NaLi5Sb2 (P3m1)

NaLi5Sb2 was built from Na3Sb (P63/mmc) by replacing 83.3% of the Na by Li in an ordered pattern.

How was it computed?
Structure relaxed by PBEsol in the program VASP. Also run on that structure: G0W0@PBE (VASP).

Computing times, on virtual CPUs of a shared server
Method | k-points | One run
PBEsol (VASP) | 5×5×3 | 25 s on 1 CPU
mBJ (VASP) | 5×5×3 | 2.5 min on 1 CPU
HSEsol (VASP) | 3×3×2 | 1.7 min on 1 CPU
G0W0@PBE (VASP) | 3×3×1 | 24 min on 2 CPUs
One run is the wall time to compute the 8-atom cell from scratch, at fixed geometry with those k-points, plus any analysis of its bands, orbitals and charges, which differs between methods.

The G0W0@PBE gap is rough, as its k-mesh is coarse. The thermal expansion is from quasi-harmonic theory to first order, for the perfect crystal. Against 85 measured crystals, PBEsol's mean coefficient was typically 8% off in insulators and 12% in metals, mostly too low, and one time in ten a quarter off or more. The phonons were computed in supercells, with k-meshes of their own. The learned potential's expansion is only a rough guide: typically 10% off PBEsol's, and at times a third or more.

Where are the atoms?
{"space_group": "P3m1 (No. 156)", "abc_angstrom": [4.718, 4.718, 8.673], "angles": [90, 90, 120], "sites": [["Li", "1b", 0.3333, 0.6667, 0.917], ["Na", "1c", 0.6667, 0.3333, 0.4158], ["Li", "1a", 0, 0, 0.2115], ["Li", "1a", 0, 0, 0.7686], ["Li", "1b", 0.3333, 0.6667, 0.6004], ["Li", "1c", 0.6667, 0.3333, 0.086], ["Sb", "1c", 0.6667, 0.3333, 0.7637], ["Sb", "1b", 0.3333, 0.6667, 0.2369]]}

What does the calculation predict?
Method | Band gap (eV) | Formation energy (eV/atom) | Volume per atom (Å³) | Mean linear thermal expansion coefficient at 300 K (10⁻⁶/K)
PBEsol | 0.57 | −0.587 | 20.90 | 24.3
G0W0@PBE | 1.21 | n/a | n/a | n/a

In PBEsol the gap is indirect; the valence edge is mainly Sb p; the conduction edge is mainly Li p. Local-orbital BLYP+D3(BJ) in the program SIESTA disagrees on the volume per atom, giving 18.64 Å³.

What is known of its stability?
At 0 K, PBEsol finds no imaginary vibration at the zone centre. Its PBEsol energy of mixing from Na3Sb and Li3Sb in the P63/mmc structure is +16 meV/atom.